Relaxed structures: Bi6WO12

In Bi6WO12, every Bi atom was replaced by As, Sb or Tl. Each began in the structure of Bi6WO12, and the atoms and the lattice relaxed within its symmetry.

Bi6WO12 (R-3), relaxed in PBEsol (VASP):
{"group": "R-3", "cell": {"a": 10.289, "c": 9.355}, "sites": [["Bi", "18f", 0.0467, 0.8014, 0.6556], ["O", "18f", 0.0398, 0.8676, 0.8843], ["O", "18f", 0.0399, 0.8331, 0.3903], ["W", "3a", 0, 0, 0]]}

Bi6WO12 (R-3), relaxed in r2SCAN (VASP):
{"group": "R-3", "cell": {"a": 10.418, "c": 9.367}, "sites": [["Bi", "18f", 0.0465, 0.8071, 0.6586], ["O", "18f", 0.0394, 0.8382, 0.3872], ["O", "18f", 0.041, 0.8712, 0.8835], ["W", "3a", 0, 0, 0]]}

As6WO12 (R-3), relaxed in PBEsol (VASP):
{"group": "R-3", "cell": {"a": 10.204, "c": 9.168}, "sites": [["As", "18f", 0.0436, 0.8391, 0.6834], ["O", "18f", 0.0369, 0.8626, 0.3605], ["O", "18f", 0.0403, 0.8701, 0.8795], ["W", "3a", 0, 0, 0]]}

As6WO12 (R-3), relaxed in r2SCAN (VASP):
{"group": "R-3", "cell": {"a": 10.439, "c": 9.235}, "sites": [["As", "18f", 0.0417, 0.844, 0.687], ["O", "18f", 0.0353, 0.8676, 0.357], ["O", "18f", 0.0379, 0.8726, 0.8795], ["W", "3a", 0, 0, 0]]}

Sb6WO12 (R-3), relaxed in PBEsol (VASP):
{"group": "R-3", "cell": {"a": 10.46, "c": 9.148}, "sites": [["O", "18f", 0.0397, 0.8543, 0.3775], ["O", "18f", 0.0465, 0.877, 0.8804], ["Sb", "18f", 0.0484, 0.8244, 0.6672], ["W", "3a", 0, 0, 0]]}

Sb6WO12 (R-3), relaxed in r2SCAN (VASP):
{"group": "R-3", "cell": {"a": 10.762, "c": 9.238}, "sites": [["O", "18f", 0.0385, 0.8614, 0.3741], ["O", "18f", 0.043, 0.8798, 0.8805], ["Sb", "18f", 0.0469, 0.8321, 0.6719], ["W", "3a", 0, 0, 0]]}

Tl6WO12 (R-3), relaxed in HSE06 (VASP):
{"group": "R-3", "cell": {"a": 9.735, "c": 9.378}, "sites": [["O", "18f", 0.0189, 0.7967, 0.3963], ["O", "18f", 0.0213, 0.8477, 0.8858], ["Tl", "18f", 0.0405, 0.786, 0.6514], ["W", "3a", 0, 0, 0]]}

Tl6WO12 (R-3), relaxed in PBEsol (VASP):
{"group": "R-3", "cell": {"a": 9.776, "c": 9.38}, "sites": [["O", "18f", 0.0207, 0.798, 0.3976], ["O", "18f", 0.0249, 0.8494, 0.8856], ["Tl", "18f", 0.0415, 0.7858, 0.6509], ["W", "3a", 0, 0, 0]]}

Tl6WO12 (R-3), held on the lattice of Bi6WO12, relaxed in HSE06 (VASP):
{"group": "R-3", "cell": {"a": 10.472, "c": 9.345}, "sites": [["O", "18f", 0.0067, 0.2515, 0.5875], ["O", "18f", 0.041, 0.8715, 0.8838], ["Tl", "18f", 0.0405, 0.5915, 0.3195], ["W", "3a", 0, 0, 0]]}

Tl6WO12 (R-3), held on the lattice of Bi6WO12, relaxed in PBEsol (VASP):
{"group": "R-3", "cell": {"a": 10.289, "c": 9.355}, "sites": [["O", "18f", 0.0108, 0.848, 0.884], ["O", "18f", 0.014, 0.7882, 0.3984], ["Tl", "18f", 0.0412, 0.7848, 0.649], ["W", "3a", 0, 0, 0]]}

Tl6WO12 (R-3), held on the lattice of Bi6WO12, relaxed in r2SCAN (VASP):
{"group": "R-3", "cell": {"a": 10.421, "c": 9.367}, "sites": [["O", "18f", 0.0025, 0.7634, 0.4075], ["O", "18f", 0.0387, 0.8677, 0.8843], ["Tl", "18f", 0.0514, 0.6008, 0.3195], ["W", "3a", 0, 0, 0]]}
